Relaxed structures: ZrTi6VN4

One point defect at a time was put into ZrTi6VN4: N vacancy (next to 5 Ti and 1 V); Ti vacancy (site 2 of 3). The perfect cell has 24 atoms. Its lattice was held, and the atoms relaxed.

ZrTi6VN4 (Amm2), relaxed in r2SCAN (VASP):
{"group": "Amm2", "cell": {"a": 6.098, "b": 6.999, "c": 7.076}, "sites": [["N", "2a", 0, 0, 0.9888], ["N", "2b", 0.5, 0, 0.9955], ["N", "4c", 0.2604, 0, 0.5109], ["Ti", "2a", 0, 0, 0.7028], ["Ti", "2b", 0.5, 0, 0.2973], ["Ti", "8f", 0.2549, 0.2025, 0.9989], ["V", "2b", 0.5, 0, 0.7035], ["Zr", "2a", 0, 0, 0.295]]}

ZrTi6VN4 (Amm2), relaxed in PBEsol (VASP):
{"group": "Amm2", "cell": {"a": 6.051, "b": 6.944, "c": 7.022}, "sites": [["N", "2a", 0, 0, 0.9887], ["N", "2b", 0.5, 0, 0.9962], ["N", "4c", 0.2604, 0, 0.5109], ["Ti", "2a", 0, 0, 0.7026], ["Ti", "2b", 0.5, 0, 0.2977], ["Ti", "8f", 0.2548, 0.2025, 0.9985], ["V", "2b", 0.5, 0, 0.704], ["Zr", "2a", 0, 0, 0.2951]]}

A neutral N vacancy (next to 5 Ti and 1 V) in ZrTi6VN4 (Amm2), 24-atom cell, relaxed in r2SCAN (VASP):
{"group": "Imm2", "cell": {"a": 6.999, "b": 12.196, "c": 7.076}, "sites": [["N", "2a", 0, 0, 0.9952], ["N", "4d", 0, 0.1202, 0.5109], ["N", "4d", 0, 0.2479, 0.9886], ["N", "4d", 0, 0.3807, 0.5115], ["Ti", "2a", 0, 0, 0.2997], ["Ti", "2b", 0, 0.5, 0.2981], ["Ti", "4d", 0, 0.2513, 0.7032], ["Ti", "8e", 0.2025, 0.1222, 0.9986], ["Ti", "8e", 0.2045, 0.3747, 0.9979], ["V", "2a", 0, 0, 0.7009], ["V", "2b", 0, 0.5, 0.709], ["Zr", "4d", 0, 0.2511, 0.2934]]}

A neutral N vacancy (next to 5 Ti and 1 V) in ZrTi6VN4 (Amm2), 24-atom cell, relaxed in PBEsol (VASP):
{"group": "Imm2", "cell": {"a": 6.944, "b": 12.101, "c": 7.022}, "sites": [["N", "2a", 0, 0, 0.0041], ["N", "4d", 0, 0.1203, 0.489], ["N", "4d", 0, 0.2486, 0.0115], ["N", "4d", 0, 0.3807, 0.4882], ["Ti", "2a", 0, 0, 0.7003], ["Ti", "2b", 0, 0.5, 0.7009], ["Ti", "4d", 0, 0.251, 0.2969], ["Ti", "8e", 0.2023, 0.1224, 0.0018], ["Ti", "8e", 0.2047, 0.3753, 0.0022], ["V", "2a", 0, 0, 0.2983], ["V", "2b", 0, 0.5, 0.2925], ["Zr", "4d", 0, 0.251, 0.7064]]}

A neutral Ti vacancy (site 2 of 3) in ZrTi6VN4 (Amm2), 24-atom cell, relaxed in r2SCAN (VASP):
{"group": "Imm2", "cell": {"a": 6.999, "b": 12.196, "c": 7.076}, "sites": [["N", "2a", 0, 0, 0.9934], ["N", "2b", 0, 0.5, 0.9948], ["N", "4d", 0, 0.1347, 0.513], ["N", "4d", 0, 0.2462, 0.9852], ["N", "4d", 0, 0.3714, 0.5122], ["Ti", "2b", 0, 0.5, 0.7081], ["Ti", "4d", 0, 0.2553, 0.2902], ["Ti", "8e", 0.1994, 0.1222, 0.9996], ["Ti", "8e", 0.2053, 0.3684, 0.0001], ["V", "4d", 0, 0.2549, 0.6949], ["Zr", "2a", 0, 0, 0.314], ["Zr", "2b", 0, 0.5, 0.2975]]}

A neutral Ti vacancy (site 2 of 3) in ZrTi6VN4 (Amm2), 24-atom cell, relaxed in PBEsol (VASP):
{"group": "Imm2", "cell": {"a": 6.944, "b": 12.101, "c": 7.022}, "sites": [["N", "2a", 0, 0, 0.0091], ["N", "2b", 0, 0.5, 0.0063], ["N", "4d", 0, 0.1341, 0.4866], ["N", "4d", 0, 0.2471, 0.0123], ["N", "4d", 0, 0.3711, 0.4885], ["Ti", "2b", 0, 0.5, 0.293], ["Ti", "4d", 0, 0.2548, 0.7086], ["Ti", "8e", 0.1994, 0.1226, 0.002], ["Ti", "8e", 0.2054, 0.3692, 0.9995], ["V", "4d", 0, 0.2544, 0.303], ["Zr", "2a", 0, 0, 0.6876], ["Zr", "2b", 0, 0.5, 0.7027]]}
